Relaxed structures: MgNi4O8

In MgNi4O8, one Ni atom in 8 (site 2 of 2) was replaced by Co or Ag. All runs used one cell of 26 atoms, in which the atoms and the lattice relaxed.

Co substituting for Ni (site 2 of 2) in MgNi4O8 (R-3m), 1 in 8, spin-polarized, relaxed in PBEsol (VASP):
{"group": "R-3m", "cell": {"a": 5.614, "c": 29.046}, "sites": [["Co", "3a", 0, 0, 0], ["Mg", "6c", 0, 0, 0.2498], ["Ni", "3b", 0, 0, 0.5], ["Ni", "9d", 0, 0.5, 0.5], ["Ni", "9e", 0, 0.5, 0], ["O", "6c", 0, 0, 0.134], ["O", "6c", 0, 0, 0.3655], ["O", "18h", 0.0034, 0.5017, 0.3671], ["O", "18h", 0.0202, 0.5101, 0.868]]}

Ag substituting for Ni (site 2 of 2) in MgNi4O8 (R-3m), 1 in 8, spin-polarized, relaxed in PBEsol (VASP):
{"group": "R-3m", "cell": {"a": 5.744, "c": 29.445}, "sites": [["Ag", "3a", 0, 0, 0], ["Mg", "6c", 0, 0, 0.2476], ["Ni", "3b", 0, 0, 0.5], ["Ni", "9d", 0, 0.5, 0.5], ["Ni", "9e", 0, 0.5, 0], ["O", "6c", 0, 0, 0.1352], ["O", "6c", 0, 0, 0.3652], ["O", "18h", 0.0216, 0.5108, 0.8664], ["O", "18h", 0.0417, 0.5209, 0.3684]]}

Ag substituting for Ni (site 2 of 2) in MgNi4O8 (R-3m), 1 in 8, spin-polarized, relaxed in r2SCAN (VASP) (doubtful):
{"group": "R-3m", "cell": {"a": 5.745, "c": 29.311}, "sites": [["Ag", "3a", 0, 0, 0], ["Mg", "6c", 0, 0, 0.2479], ["Ni", "3b", 0, 0, 0.5], ["Ni", "9d", 0, 0.5, 0.5], ["Ni", "9e", 0, 0.5, 0], ["O", "6c", 0, 0, 0.1347], ["O", "6c", 0, 0, 0.3659], ["O", "18h", 0.0244, 0.5122, 0.8669], ["O", "18h", 0.0419, 0.5209, 0.3687]]}
